Tetragonal Ru2CuZn from first principles

This crystal was modelled from Ir2CuZn (P4mm) by replacing Ir by Ru.

Method
The geometry is from PBEsol (our DFT code, 420 eV cutoff) under symmetry constraints. Values from the hybrid HSE06 (our DFT code) follow a separate relaxation.

Computing times, on virtual CPUs of a shared AMD EPYC server
Method | k-points | One run
PBEsol (our DFT code) | 14×14×5 | 33 s on 1 CPU
OFR2 (VASP) | 14×14×5 | not given
r2SCAN+rVV10 (our DFT code) | 14×14×5 | 27 s on 1 CPU
HSE06 (our DFT code) | 11×11×4 | 61 s on 2 CPUs
One run is the wall time to compute the 4-atom cell from scratch, at fixed geometry with those k-points, plus any analysis of its bands, orbitals and charges, which differs between methods.

The plasma energy is the unscreened one, from the bands' slopes on the Fermi surface, which was sampled on a fine grid of its own, and not on the k-mesh. It is not the plasmon's energy, which is shifted by transitions between bands. Among metals that have been measured, Drude fits to optical data mostly come within 10% of such values for simple and noble metals. They are up to about 40% lower for transition metals and their compounds, and lower still for strongly correlated ones. The mean over directions is a root mean square, and can be far from the value in any one direction: here the values in the basal plane and along c differ by a factor of up to 1.8. The resistivity is only the part that phonons cause in a perfect, ordered crystal, by the Boltzmann equation with harmonic phonons and no thermal expansion. In tests, half of 74 compounds measured 1.1 to 2 times r2SCAN's value, or 1.2 to 2.1 times PBEsol's, in part from their defects. A quarter measured more, carbides often several times as much, and a few about a third less than was computed. The mean over directions is the inverse of the mean conductivity, and is near a polycrystal's value. HSE06 tends to make a metal's bands too wide and its moments too large, so a GGA is often nearer to measurement.

Properties
Property | PBEsol | HSE06
Formation energy (eV/atom) | 0.013 | −0.003
Volume per atom (Å³) | 12.88 | 13.10
Resistivity from phonons at 300 K (mean over directions), in μΩ cm | 9.57 | n/a
Drude plasma energy (mean over directions), in eV | 4.82 | n/a

It has no band gap in PBEsol, and the states at the Fermi level are mainly Ru d. It has none in HSE06 either.

Stability
At 0 K, PBEsol finds no imaginary vibration in a supercell of 200 atoms.

Structure
The crystal is tetragonal (P4mm). Its primitive cell in fractional coordinates:
a, b, c = 2.741, 2.741, 6.858 Å; α, β, γ = 90°, 90°, 90°
Cu 0 0 0.506
Zn 0.5 0.5 0.7377
Ru 0 0 0.004
Ru 0.5 0.5 0.2455